Relaxed structures: In2Ga3P4Sb

One point defect at a time was put into In2Ga3P4Sb: P vacancy (site 2 of 4); In vacancy (site 1 of 2); H interstitial. The perfect cell has 30 atoms. Its lattice was held, and the atoms relaxed.

In2Ga3P4Sb (P1), relaxed in r2SCAN:
30
Lattice="6.1205 3.5337 -0.0019 -0.0031 7.0727 -0.0009 -0.0028 -2.3598 16.7247" pbc="T T T"
Sb -0.001 2.357 0.846
Sb 4.08 2.355 0.845
Sb 2.038 5.892 0.845
Ga 4.078 2.356 3.498
Ga 2.036 5.893 3.498
Ga 6.117 5.891 3.497
P 2.038 1.178 4.202
P 4.077 4.714 4.202
P 6.116 8.249 4.201
In 2.038 1.176 6.765
In -0.004 4.713 6.765
In 4.078 4.711 6.764
P -0.002 -0.003 7.671
P 2.037 3.533 7.67
P 4.076 7.068 7.669
Ga -0.003 -0.001 10.029
Ga 2.036 3.534 10.028
Ga 4.076 7.07 10.027
P -0.004 2.356 10.737
P 4.077 2.354 10.736
P 2.035 5.892 10.736
In -0.004 2.356 13.296
In 4.077 2.354 13.295
In 2.035 5.891 13.295
P 2.036 1.176 14.207
P 4.075 4.711 14.206
P 6.114 8.246 14.205
Ga 2.041 1.178 16.548
Ga -0.001 4.715 16.548
Ga 4.08 4.713 16.547

In2Ga3P4Sb (P1), relaxed in PBEsol:
30
Lattice="6.0968 3.52 -0.0013 -0.0034 7.0459 -0.0007 -0.0016 -2.3502 16.6579" pbc="T T T"
Sb 4.064 2.346 0.85
Sb 2.029 5.87 0.85
Sb -0.002 2.348 0.851
Ga -0.002 2.35 3.495
Ga 4.063 2.348 3.494
Ga 2.029 5.872 3.494
P 2.031 1.175 4.188
P -0.004 4.699 4.188
P 4.062 4.697 4.188
In 2.031 1.171 6.738
In -0.003 4.695 6.738
In 4.062 4.693 6.738
P 2.029 3.519 7.638
P 6.095 3.517 7.638
P 4.06 7.041 7.638
Ga -0.002 -0.001 9.992
Ga 2.029 3.521 9.991
Ga 4.06 7.043 9.991
P 4.062 2.346 10.689
P 2.028 5.869 10.689
P 6.093 5.867 10.689
In -0.004 2.347 13.236
In 4.062 2.345 13.236
In 2.028 5.869 13.236
P 2.028 1.171 14.143
P 4.059 4.693 14.142
P 6.091 8.215 14.142
Ga 2.035 1.174 16.477
Ga 0 4.698 16.477
Ga 4.066 4.696 16.477

In2Ga3P4Sb (P1), relaxed in r2SCAN+rVV10:
30
Lattice="6.1039 3.5241 -0.0006 0.0018 7.0451 -0.0003 -0.0019 -2.3491 16.647" pbc="T T T"
Sb 0.007 2.349 0.842
Sb 4.076 2.35 0.842
Sb 2.042 5.872 0.842
Ga 4.066 2.35 3.477
Ga 2.032 5.872 3.477
Ga 6.101 5.873 3.477
P 2.031 1.176 4.18
P 4.066 4.699 4.179
P 6.101 8.222 4.179
In 2.032 1.173 6.732
In 4.068 4.696 6.732
In 6.103 8.219 6.732
P 2.034 3.521 7.635
P 6.102 3.522 7.635
P 4.069 7.044 7.635
Ga 2.033 3.522 9.985
Ga 6.102 3.523 9.984
Ga 4.068 7.046 9.984
P 4.067 2.349 10.686
P 2.034 5.871 10.686
P 6.103 5.872 10.686
In 0 2.348 13.237
In 4.069 2.349 13.237
In 2.035 5.871 13.237
P 2.035 1.175 14.143
P 0.001 4.697 14.143
P 4.07 4.698 14.143
Ga 2.038 1.174 16.477
Ga 0.004 4.696 16.477
Ga 4.073 4.697 16.476

In2Ga3P4Sb (P1), relaxed in HSE06:
30
Lattice="6.1375 3.5435 0.0006 0.0071 7.0746 0.0003 -0.0011 -2.3575 16.7008" pbc="T T T"
Sb 4.089 2.362 0.838
Sb 2.048 5.897 0.838
Sb 6.137 5.901 0.839
Ga 0.004 2.359 3.482
Ga 4.094 2.363 3.482
Ga 2.053 5.898 3.482
P 2.049 1.182 4.199
P 0.008 4.717 4.199
P 4.097 4.721 4.2
In 2.046 1.181 6.758
In 0.005 4.717 6.758
In 4.094 4.721 6.758
P 0.002 0.001 7.653
P 2.05 3.54 7.654
P 4.098 7.08 7.654
Ga 0.002 0.001 10.017
Ga 2.05 3.54 10.017
Ga 4.098 7.079 10.017
P 0.005 2.359 10.729
P 4.094 2.363 10.73
P 2.053 5.898 10.73
In 4.092 2.362 13.288
In 2.051 5.897 13.288
In 6.14 5.902 13.288
P 2.047 1.182 14.183
P 0.006 4.717 14.183
P 4.096 4.721 14.184
Ga 2.043 1.181 16.534
Ga 4.091 4.72 16.534
Ga 6.14 8.26 16.534

A neutral P vacancy (site 2 of 4) in In2Ga3P4Sb (P1), 30-atom cell, relaxed in r2SCAN:
29
Lattice="6.1205 3.5337 -0.0019 -0.0031 7.0727 -0.0009 -0.0028 -2.3598 16.7247" pbc="T T T"
Sb 4.047 2.341 0.804
Sb 2.001 5.823 0.805
Sb 6.025 5.899 0.798
Ga 4.077 2.362 3.494
Ga 2.055 5.885 3.5
Ga 6.112 5.891 3.488
P 2.039 1.188 4.244
P 0.007 4.723 4.224
P 4.097 4.704 4.271
In 0.107 4.771 6.798
In 2.058 1.264 6.863
In 4.175 4.672 6.887
P 4.135 7.099 7.666
P 0.113 -0.004 7.876
P 2.095 3.613 7.865
Ga 4.584 7.366 9.909
Ga 0.091 0.002 10.313
Ga 2.08 3.613 10.301
P 0.039 2.366 10.828
P 4.11 2.388 10.823
In 1.787 5.76 12.548
In 3.967 2.279 13.389
In 5.996 5.836 13.391
P 3.821 4.727 14.048
P 1.92 0.956 14.061
P 6.104 8.244 14.142
Ga 1.975 1.078 16.417
Ga 3.953 4.716 16.402
Ga 6.109 8.245 16.486

A neutral P vacancy (site 2 of 4) in In2Ga3P4Sb (P1), 30-atom cell, relaxed in PBEsol:
29
Lattice="6.0968 3.52 -0.0013 -0.0034 7.0459 -0.0007 -0.0016 -2.3502 16.6579" pbc="T T T"
Sb 4.038 2.336 0.805
Sb 1.997 5.791 0.809
Sb 5.994 5.882 0.799
Ga 4.065 2.355 3.49
Ga 2.051 5.864 3.499
Ga 6.089 5.872 3.483
P 2.032 1.186 4.23
P 0.009 4.707 4.214
P 4.085 4.687 4.264
In 2.047 1.262 6.839
In 0.104 4.752 6.78
In 4.158 4.651 6.868
P 4.114 7.071 7.636
P 2.085 3.6 7.847
P 0.114 -0.005 7.854
Ga 4.546 7.329 9.888
Ga 0.103 -0.007 10.282
Ga 2.067 3.618 10.275
P 0.046 2.352 10.787
P 4.094 2.394 10.781
In 1.785 5.738 12.447
In 3.953 2.268 13.335
In 5.973 5.811 13.338
P 1.914 0.931 13.985
P 3.79 4.718 13.973
P 0.003 4.702 14.07
Ga 1.968 1.062 16.335
Ga 3.93 4.701 16.32
Ga -0.001 4.695 16.41

A neutral P vacancy (site 2 of 4) in In2Ga3P4Sb (P1), 30-atom cell, relaxed in r2SCAN+rVV10:
29
Lattice="6.1039 3.5241 -0.0006 0.0018 7.0451 -0.0003 -0.0019 -2.3491 16.647" pbc="T T T"
Sb 4.041 2.338 0.801
Sb 2.002 5.799 0.805
Sb 6.008 5.884 0.795
Ga 4.068 2.356 3.479
Ga 2.055 5.863 3.489
Ga 6.096 5.873 3.474
P 2.034 1.185 4.222
P 0.012 4.704 4.204
P 4.09 4.687 4.256
In 2.05 1.261 6.831
In 0.108 4.749 6.768
In 4.167 4.65 6.862
P 4.124 7.071 7.632
P 0.117 -0.008 7.848
P 2.09 3.599 7.837
Ga 4.567 7.34 9.871
Ga 0.1 0.001 10.274
Ga 2.073 3.607 10.262
P 0.041 2.357 10.782
P 4.101 2.389 10.776
In 1.788 5.743 12.452
In 3.958 2.273 13.335
In 5.983 5.819 13.338
P 1.918 0.943 13.989
P 3.803 4.721 13.975
P 0.003 4.702 14.071
Ga 1.973 1.073 16.336
Ga 3.942 4.705 16.321
Ga 0.001 4.697 16.408

A neutral In vacancy (site 1 of 2) in In2Ga3P4Sb (P1), 30-atom cell, spin-polarized, relaxed in r2SCAN:
29
Lattice="6.1205 3.5337 -0.0019 -0.0031 7.0727 -0.0009 -0.0028 -2.3598 16.7247" pbc="T T T"
Sb 4.081 2.355 0.824
Sb 2.039 5.895 0.826
Sb 6.118 5.892 0.824
Ga 4.085 2.358 3.499
Ga 2.037 5.885 3.5
Ga 6.112 5.893 3.499
P 2.039 1.178 4.214
P 4.079 4.712 4.226
P 6.116 8.247 4.225
In 2.039 1.176 6.8
In -0.003 4.713 6.811
In 4.079 4.711 6.811
P 0.003 -0.003 7.717
P 2.037 3.533 7.715
P 4.072 7.068 7.715
Ga 2.037 3.499 10.103
Ga 6.089 3.551 10.104
Ga 4.106 7.089 10.103
P 2.036 5.892 10.657
P -0.004 2.358 10.821
P 4.079 2.356 10.82
In -0.004 2.356 13.432
In 4.077 2.355 13.431
P 2.036 0.919 14.098
P 0.219 4.843 14.096
P 3.85 4.842 14.093
Ga 2.037 1.165 16.376
Ga 0.005 4.72 16.374
Ga 4.066 4.718 16.371

A neutral In vacancy (site 1 of 2) in In2Ga3P4Sb (P1), 30-atom cell, spin-polarized, relaxed in PBEsol (doubtful):
29
Lattice="6.0968 3.52 -0.0013 -0.0034 7.0459 -0.0007 -0.0016 -2.3502 16.6579" pbc="T T T"
Sb 4.061 2.35 0.802
Sb 0 2.352 0.803
Sb 2.029 5.884 0.808
Ga 4.072 2.355 3.487
Ga 2.029 5.866 3.493
Ga 6.087 5.877 3.486
P 2.031 1.181 4.194
P 4.065 4.698 4.212
P 6.091 8.22 4.212
In 2.032 1.17 6.788
In -0.003 4.692 6.803
In 4.064 4.69 6.802
P 0.008 -0.007 7.701
P 2.03 3.522 7.702
P 4.052 7.037 7.699
Ga 0.035 -0.025 10.106
Ga 2.03 3.552 10.106
Ga 4.025 7.019 10.104
P 6.093 5.863 10.749
P 4.064 2.341 10.75
P 2.029 5.863 10.86
In 4.065 2.341 13.34
In 6.091 5.865 13.339
P 2.028 0.86 13.989
P 3.784 4.847 13.981
P 0.273 4.851 13.982
Ga 2.029 1.172 16.27
Ga 0.004 4.707 16.264
Ga 4.051 4.705 16.263

A neutral In vacancy (site 1 of 2) in In2Ga3P4Sb (P1), 30-atom cell, spin-polarized, relaxed in r2SCAN+rVV10:
29
Lattice="6.1039 3.5241 -0.0006 0.0018 7.0451 -0.0003 -0.0019 -2.3491 16.647" pbc="T T T"
Sb 4.073 2.351 0.817
Sb 2.036 5.871 0.819
Sb 6.101 5.874 0.816
Ga 4.076 2.353 3.483
Ga 2.035 5.863 3.485
Ga 6.097 5.876 3.482
P 2.034 1.176 4.19
P 4.072 4.697 4.207
P 6.103 8.22 4.207
In 2.034 1.174 6.769
In 4.071 4.694 6.784
In 6.103 8.217 6.784
P 0.007 -0.003 7.688
P 2.035 3.523 7.687
P 4.063 7.043 7.687
Ga 2.035 3.493 10.07
Ga 6.08 3.54 10.071
Ga 4.094 7.062 10.071
P 2.036 5.871 10.648
P 0 2.35 10.772
P 4.07 2.351 10.772
In 4.069 2.349 13.371
In 6.102 5.872 13.371
P 2.034 0.895 14.015
P 0.247 4.839 14.011
P 3.822 4.84 14.011
Ga 2.033 1.158 16.289
Ga 0.013 4.704 16.285
Ga 4.054 4.705 16.285
